Rb4NbO4 (C2/m)

This crystal was built from Cs4IrO4 (C2/m) by replacing Cs by Rb, then replacing Ir by Nb.

How was it computed?
Structure relaxed by r2SCAN in our DFT code. Relaxed separately: the hybrid HSE06 (our DFT code), the machine-learned potential MACE-MPA-0 and r2SCAN+rVV10 (our DFT code).

Computing times, on virtual CPUs of a shared Intel Xeon server
Method | k-points | One run
r2SCAN (our DFT code) | 6×6×5 | 2.1 min on 1 CPU
SCAN+rVV10 (VASP) | 6×6×5 | not given
r2SCAN+rVV10 (our DFT code) | 6×6×5 | 76 s on 1 CPU
HSE06 (our DFT code) | 6×6×5 | 1.8 min on 4 CPUs
MACE-MPA-0 | n/a | under 1 s on 1 CPU
PBEsol+DMFT (w2dynamics) | 6×6×6 | not given
One run is the wall time to compute the 9-atom cell from scratch, at fixed geometry with those k-points, plus any analysis of its bands, orbitals and charges, which differs between methods. DMFT's k-points and times are for primitive cells, which can have fewer atoms, and one run covers its bands and all the iterations of its loop.

A machine-learned potential finds that this structure, once disturbed, distorts and gains at least 261 meV per atom. HSE06 tends to make a metal's bands too wide and its moments too large, so a GGA is often nearer to measurement. The density of states is a broadened average over interpolated bands, and can be 20% or more from the value at the Fermi level itself.

Where are the atoms?
data_Rb4NbO4
_symmetry_space_group_name_H-M 'C2/m'
_symmetry_Int_Tables_number 12
_cell_length_a 10.019
_cell_length_b 6.623
_cell_length_c 6.639
_cell_angle_alpha 90
_cell_angle_beta 108.49
_cell_angle_gamma 90
loop_
_atom_site_label
_atom_site_fract_x
_atom_site_fract_y
_atom_site_fract_z
O1 0.1083 0.2076 0.1892
Rb1 0.2 0 0.5741
Rb2 0.3858 0 0.1385
Nb1 0 0 0

What does the calculation predict?
Method | Formation energy (eV/atom) | Volume per atom (Å³) | Density of states at E_F (states/eV per atom) | Highest phonon at Γ (cm⁻¹)
r2SCAN | −1.764 | 23.21 | 0.57 | 709
HSE06 | −1.584 | 24.02 | 0.52 | 729
MACE-MPA-0 | −1.735 | 23.71 | n/a | 650
r2SCAN+rVV10 | −1.804 | 22.32 | 0.57 | n/a

It has no band gap in r2SCAN. It has none in HSE06 either. Dynamical mean-field theory (PBEsol+DMFT in w2dynamics; U = 3.1 eV and J = 0.48 eV on Nb d; a static U of 8 eV on O p) describes the paramagnet at 600 K. Such results depend on U and J, and a gap is typically 0.6 eV off. The paramagnet is an insulator, whose states are 73% Nb d just below the gap and 68% just above. It has a gap of about 0.9 eV and unscreened d moments of up to 0.8 μB.

What is known of its stability?
At 0 K, r2SCAN finds it unstable, with imaginary vibration at the zone centre (down to 192i cm⁻¹).